Relaxed structures: PtCu

Biaxial strain was applied to PtCu in the (10-10) plane. Positive strain is tensile. The atoms and the rest of the lattice relaxed, so that the only stress is the imposed one.

PtCu (R-3m), relaxed in BLYP (Quantum ESPRESSO):
{"group": "R-3m", "cell": {"a": 2.797, "c": 13.107}, "sites": [["Cu", "3b", 0, 0, 0.5], ["Pt", "3a", 0, 0, 0]]}

PtCu (R-3m), -1.6% biaxial strain in the (10-10) plane, relaxed in r2SCAN (VASP):
{"group": "C2/m", "cell": {"a": 4.777, "b": 2.674, "c": 4.511, "beta": 111.4}, "sites": [["Cu", "2d", 0, 0.5, 0.5], ["Pt", "2a", 0, 0, 0]]}

PtCu (R-3m), -1.6% biaxial strain in the (10-10) plane, relaxed in PBEsol (VASP):
{"group": "C2/m", "cell": {"a": 4.74, "b": 2.654, "c": 4.493, "beta": 111.31}, "sites": [["Cu", "2d", 0, 0.5, 0.5], ["Pt", "2a", 0, 0, 0]]}

PtCu (R-3m), -1.6% biaxial strain in the (10-10) plane, relaxed in OFR2 (VASP):
{"group": "C2/m", "cell": {"a": 4.76, "b": 2.663, "c": 4.487, "beta": 111.42}, "sites": [["Cu", "2d", 0, 0.5, 0.5], ["Pt", "2a", 0, 0, 0]]}

PtCu (R-3m), -1.6% biaxial strain in the (10-10) plane, relaxed in LDA (SIESTA):
{"group": "C2/m", "cell": {"a": 4.702, "b": 2.631, "c": 4.468, "beta": 111.45}, "sites": [["Cu", "2d", 0, 0.5, 0.5], ["Pt", "2a", 0, 0, 0]]}

PtCu (R-3m), -0.8% biaxial strain in the (10-10) plane, relaxed in r2SCAN (VASP):
{"group": "C2/m", "cell": {"a": 4.741, "b": 2.696, "c": 4.529, "beta": 110.79}, "sites": [["Cu", "2d", 0, 0.5, 0.5], ["Pt", "2a", 0, 0, 0]]}

PtCu (R-3m), -0.8% biaxial strain in the (10-10) plane, relaxed in PBEsol (VASP):
{"group": "C2/m", "cell": {"a": 4.705, "b": 2.676, "c": 4.511, "beta": 110.7}, "sites": [["Cu", "2d", 0, 0.5, 0.5], ["Pt", "2a", 0, 0, 0]]}

PtCu (R-3m), -0.8% biaxial strain in the (10-10) plane, relaxed in OFR2 (VASP):
{"group": "C2/m", "cell": {"a": 4.722, "b": 2.685, "c": 4.505, "beta": 110.81}, "sites": [["Cu", "2d", 0, 0.5, 0.5], ["Pt", "2a", 0, 0, 0]]}

PtCu (R-3m), -0.8% biaxial strain in the (10-10) plane, relaxed in LDA (SIESTA):
{"group": "C2/m", "cell": {"a": 4.665, "b": 2.652, "c": 4.484, "beta": 110.78}, "sites": [["Cu", "2d", 0, 0.5, 0.5], ["Pt", "2a", 0, 0, 0]]}

PtCu (R-3m), +0.8% biaxial strain in the (10-10) plane, relaxed in r2SCAN (VASP):
{"group": "C2/m", "cell": {"a": 4.675, "b": 2.739, "c": 4.567, "beta": 109.59}, "sites": [["Cu", "2d", 0, 0.5, 0.5], ["Pt", "2a", 0, 0, 0]]}

PtCu (R-3m), +0.8% biaxial strain in the (10-10) plane, relaxed in PBEsol (VASP):
{"group": "C2/m", "cell": {"a": 4.641, "b": 2.719, "c": 4.55, "beta": 109.53}, "sites": [["Cu", "2d", 0, 0.5, 0.5], ["Pt", "2a", 0, 0, 0]]}

PtCu (R-3m), +0.8% biaxial strain in the (10-10) plane, relaxed in OFR2 (VASP):
{"group": "C2/m", "cell": {"a": 4.656, "b": 2.728, "c": 4.543, "beta": 109.64}, "sites": [["Cu", "2d", 0, 0.5, 0.5], ["Pt", "2a", 0, 0, 0]]}

PtCu (R-3m), +0.8% biaxial strain in the (10-10) plane, relaxed in LDA (SIESTA):
{"group": "C2/m", "cell": {"a": 4.6, "b": 2.695, "c": 4.515, "beta": 109.36}, "sites": [["Cu", "2d", 0, 0.5, 0.5], ["Pt", "2a", 0, 0, 0]]}

PtCu (R-3m), +1.6% biaxial strain in the (10-10) plane, relaxed in r2SCAN (VASP):
{"group": "C2/m", "cell": {"a": 4.645, "b": 2.761, "c": 4.587, "beta": 109.02}, "sites": [["Cu", "2d", 0, 0.5, 0.5], ["Pt", "2a", 0, 0, 0]]}

PtCu (R-3m), +1.6% biaxial strain in the (10-10) plane, relaxed in PBEsol (VASP):
{"group": "C2/m", "cell": {"a": 4.611, "b": 2.741, "c": 4.569, "beta": 108.93}, "sites": [["Cu", "2d", 0, 0.5, 0.5], ["Pt", "2a", 0, 0, 0]]}

PtCu (R-3m), +1.6% biaxial strain in the (10-10) plane, relaxed in BLYP (Quantum ESPRESSO):
{"group": "C2/m", "cell": {"a": 4.775, "b": 2.842, "c": 4.701, "beta": 109.17}, "sites": [["Cu", "2d", 0, 0.5, 0.5], ["Pt", "2a", 0, 0, 0]]}

PtCu (R-3m), +1.6% biaxial strain in the (10-10) plane, relaxed in OFR2 (VASP):
{"group": "C2/m", "cell": {"a": 4.625, "b": 2.75, "c": 4.563, "beta": 109.07}, "sites": [["Cu", "2d", 0, 0.5, 0.5], ["Pt", "2a", 0, 0, 0]]}

PtCu (R-3m), +1.6% biaxial strain in the (10-10) plane, relaxed in LDA (SIESTA):
{"group": "C2/m", "cell": {"a": 4.571, "b": 2.717, "c": 4.53, "beta": 108.59}, "sites": [["Cu", "2d", 0, 0.5, 0.5], ["Pt", "2a", 0, 0, 0]]}

PtCu (R-3m), +1.6% biaxial strain in the (10-10) plane, other dimensions held, relaxed in r2SCAN (VASP):
{"group": "C2/m", "cell": {"a": 4.707, "b": 2.761, "c": 4.612, "beta": 109.89}, "sites": [["Cu", "2d", 0, 0.5, 0.5], ["Pt", "2a", 0, 0, 0]]}

PtCu (R-3m), +1.6% biaxial strain in the (10-10) plane, other dimensions held, relaxed in PBEsol (VASP):
{"group": "C2/m", "cell": {"a": 4.672, "b": 2.741, "c": 4.594, "beta": 109.81}, "sites": [["Cu", "2d", 0, 0.5, 0.5], ["Pt", "2a", 0, 0, 0]]}

PtCu (R-3m), +1.6% biaxial strain in the (10-10) plane, other dimensions held, relaxed in OFR2 (VASP):
{"group": "C2/m", "cell": {"a": 4.687, "b": 2.75, "c": 4.587, "beta": 109.91}, "sites": [["Cu", "2d", 0, 0.5, 0.5], ["Pt", "2a", 0, 0, 0]]}

PtCu (R-3m), +1.6% biaxial strain in the (10-10) plane, other dimensions held, relaxed in LDA (SIESTA):
{"group": "C2/m", "cell": {"a": 4.631, "b": 2.717, "c": 4.563, "beta": 109.77}, "sites": [["Cu", "2d", 0, 0.5, 0.5], ["Pt", "2a", 0, 0, 0]]}
